Relaxed structures: HfTi7Si8

A uniaxial stress strained HfTi7Si8 along [100]. Positive strain is tensile. Indices refer to the conventional cell of the ordered crystal (Pm). The atoms and the rest of the lattice relaxed, so that the only stress is the imposed one.

HfTi7Si8 (Pm), -0.8% uniaxial strain along [100], relaxed in r2SCAN:
{"group": "Pm", "cell": {"a": 4.987, "b": 3.652, "c": 13.15, "beta": 90.25}, "sites": [["Hf", "1a", 0.1306, 0, 0.589], ["Si", "1a", 0.6434, 0, 0.0233], ["Si", "1a", 0.6449, 0, 0.5175], ["Si", "1a", 0.8482, 0, 0.7753], ["Si", "1a", 0.8575, 0, 0.27], ["Si", "1b", 0.1444, 0.5, 0.7358], ["Si", "1b", 0.1453, 0.5, 0.2265], ["Si", "1b", 0.3535, 0.5, 0.9803], ["Si", "1b", 0.3621, 0.5, 0.4712], ["Ti", "1a", 0.1282, 0, 0.0883], ["Ti", "1a", 0.3685, 0, 0.8422], ["Ti", "1a", 0.3744, 0, 0.3346], ["Ti", "1b", 0.6267, 0.5, 0.6616], ["Ti", "1b", 0.629, 0.5, 0.1616], ["Ti", "1b", 0.8687, 0.5, 0.9145], ["Ti", "1b", 0.8747, 0.5, 0.4084]]}

HfTi7Si8 (Pm), -0.8% uniaxial strain along [100], relaxed in PBE:
{"group": "Pm", "cell": {"a": 5.007, "b": 3.668, "c": 13.21, "beta": 90.25}, "sites": [["Hf", "1a", 0.131, 0, 0.5891], ["Si", "1a", 0.6447, 0, 0.0234], ["Si", "1a", 0.6456, 0, 0.5176], ["Si", "1a", 0.8468, 0, 0.7753], ["Si", "1a", 0.8565, 0, 0.2702], ["Si", "1b", 0.1457, 0.5, 0.7359], ["Si", "1b", 0.1464, 0.5, 0.2263], ["Si", "1b", 0.3524, 0.5, 0.9803], ["Si", "1b", 0.361, 0.5, 0.4708], ["Ti", "1a", 0.1286, 0, 0.0884], ["Ti", "1a", 0.3683, 0, 0.8424], ["Ti", "1a", 0.3742, 0, 0.3345], ["Ti", "1b", 0.6269, 0.5, 0.6615], ["Ti", "1b", 0.6294, 0.5, 0.1615], ["Ti", "1b", 0.8684, 0.5, 0.9144], ["Ti", "1b", 0.8743, 0.5, 0.4084]]}

HfTi7Si8 (Pm), -1.6% uniaxial strain along [100], relaxed in r2SCAN:
{"group": "Pm", "cell": {"a": 4.947, "b": 3.658, "c": 13.179, "beta": 90.26}, "sites": [["Hf", "1a", 0.1316, 0, 0.5897], ["Si", "1a", 0.644, 0, 0.023], ["Si", "1a", 0.6457, 0, 0.517], ["Si", "1a", 0.8474, 0, 0.775], ["Si", "1a", 0.8569, 0, 0.2697], ["Si", "1b", 0.145, 0.5, 0.7361], ["Si", "1b", 0.1459, 0.5, 0.2268], ["Si", "1b", 0.3528, 0.5, 0.9806], ["Si", "1b", 0.3615, 0.5, 0.4715], ["Ti", "1a", 0.1291, 0, 0.089], ["Ti", "1a", 0.3673, 0, 0.8429], ["Ti", "1a", 0.3735, 0, 0.3353], ["Ti", "1b", 0.6276, 0.5, 0.6609], ["Ti", "1b", 0.6299, 0.5, 0.1609], ["Ti", "1b", 0.8677, 0.5, 0.9138], ["Ti", "1b", 0.874, 0.5, 0.4077]]}

HfTi7Si8 (Pm), -1.6% uniaxial strain along [100], relaxed in PBE:
{"group": "Pm", "cell": {"a": 4.966, "b": 3.674, "c": 13.24, "beta": 90.26}, "sites": [["Hf", "1a", 0.132, 0, 0.5898], ["Si", "1a", 0.6452, 0, 0.0232], ["Si", "1a", 0.6464, 0, 0.517], ["Si", "1a", 0.846, 0, 0.7751], ["Si", "1a", 0.8559, 0, 0.2699], ["Si", "1b", 0.1463, 0.5, 0.7362], ["Si", "1b", 0.1471, 0.5, 0.2266], ["Si", "1b", 0.3517, 0.5, 0.9806], ["Si", "1b", 0.3604, 0.5, 0.4712], ["Ti", "1a", 0.1295, 0, 0.0891], ["Ti", "1a", 0.3671, 0, 0.8432], ["Ti", "1a", 0.3733, 0, 0.3352], ["Ti", "1b", 0.6277, 0.5, 0.6608], ["Ti", "1b", 0.6303, 0.5, 0.1609], ["Ti", "1b", 0.8674, 0.5, 0.9137], ["Ti", "1b", 0.8737, 0.5, 0.4077]]}

HfTi7Si8 (Pm), -2.4% uniaxial strain along [100], relaxed in r2SCAN:
{"group": "Pm", "cell": {"a": 4.907, "b": 3.665, "c": 13.213, "beta": 90.27}, "sites": [["Hf", "1a", 0.1326, 0, 0.5906], ["Si", "1a", 0.6447, 0, 0.0227], ["Si", "1a", 0.6466, 0, 0.5164], ["Si", "1a", 0.8465, 0, 0.7747], ["Si", "1a", 0.8562, 0, 0.2694], ["Si", "1b", 0.1457, 0.5, 0.7364], ["Si", "1b", 0.1467, 0.5, 0.2271], ["Si", "1b", 0.3521, 0.5, 0.981], ["Si", "1b", 0.3608, 0.5, 0.4719], ["Ti", "1a", 0.1301, 0, 0.0897], ["Ti", "1a", 0.3662, 0, 0.8437], ["Ti", "1a", 0.3726, 0, 0.336], ["Ti", "1b", 0.6284, 0.5, 0.6601], ["Ti", "1b", 0.6309, 0.5, 0.1602], ["Ti", "1b", 0.8667, 0.5, 0.9132], ["Ti", "1b", 0.8732, 0.5, 0.4069]]}

HfTi7Si8 (Pm), -2.4% uniaxial strain along [100], relaxed in PBE:
{"group": "Pm", "cell": {"a": 4.926, "b": 3.68, "c": 13.274, "beta": 90.26}, "sites": [["Hf", "1a", 0.133, 0, 0.5907], ["Si", "1a", 0.6459, 0, 0.0229], ["Si", "1a", 0.6473, 0, 0.5164], ["Si", "1a", 0.8451, 0, 0.7748], ["Si", "1a", 0.8552, 0, 0.2695], ["Si", "1b", 0.147, 0.5, 0.7365], ["Si", "1b", 0.1478, 0.5, 0.2269], ["Si", "1b", 0.3509, 0.5, 0.981], ["Si", "1b", 0.3597, 0.5, 0.4716], ["Ti", "1a", 0.1305, 0, 0.0898], ["Ti", "1a", 0.3659, 0, 0.844], ["Ti", "1a", 0.3723, 0, 0.3359], ["Ti", "1b", 0.6287, 0.5, 0.66], ["Ti", "1b", 0.6313, 0.5, 0.1602], ["Ti", "1b", 0.8664, 0.5, 0.9131], ["Ti", "1b", 0.8729, 0.5, 0.4069]]}

HfTi7Si8 (Pm), -2.4% uniaxial strain along [100], other dimensions held, relaxed in r2SCAN:
{"group": "Pm", "cell": {"a": 4.907, "b": 3.646, "c": 13.125, "beta": 90.24}, "sites": [["Hf", "1a", 0.1322, 0, 0.5901], ["Si", "1a", 0.6443, 0, 0.0229], ["Si", "1a", 0.6463, 0, 0.5166], ["Si", "1a", 0.8467, 0, 0.7749], ["Si", "1a", 0.8566, 0, 0.2695], ["Si", "1b", 0.1454, 0.5, 0.7363], ["Si", "1b", 0.1465, 0.5, 0.2269], ["Si", "1b", 0.3523, 0.5, 0.9808], ["Si", "1b", 0.3612, 0.5, 0.4717], ["Ti", "1a", 0.1296, 0, 0.0893], ["Ti", "1a", 0.3666, 0, 0.8433], ["Ti", "1a", 0.373, 0, 0.3355], ["Ti", "1b", 0.628, 0.5, 0.6605], ["Ti", "1b", 0.6305, 0.5, 0.1606], ["Ti", "1b", 0.8671, 0.5, 0.9136], ["Ti", "1b", 0.8737, 0.5, 0.4073]]}

HfTi7Si8 (Pm), -2.4% uniaxial strain along [100], other dimensions held, relaxed in PBE:
{"group": "Pm", "cell": {"a": 4.926, "b": 3.662, "c": 13.183, "beta": 90.24}, "sites": [["Hf", "1a", 0.1326, 0, 0.5902], ["Si", "1a", 0.6456, 0, 0.023], ["Si", "1a", 0.6469, 0, 0.5167], ["Si", "1a", 0.8454, 0, 0.775], ["Si", "1a", 0.8556, 0, 0.2697], ["Si", "1b", 0.1466, 0.5, 0.7364], ["Si", "1b", 0.1475, 0.5, 0.2267], ["Si", "1b", 0.3512, 0.5, 0.9808], ["Si", "1b", 0.3601, 0.5, 0.4713], ["Ti", "1a", 0.13, 0, 0.0894], ["Ti", "1a", 0.3664, 0, 0.8436], ["Ti", "1a", 0.3728, 0, 0.3354], ["Ti", "1b", 0.6282, 0.5, 0.6604], ["Ti", "1b", 0.6309, 0.5, 0.1606], ["Ti", "1b", 0.8668, 0.5, 0.9135], ["Ti", "1b", 0.8734, 0.5, 0.4073]]}
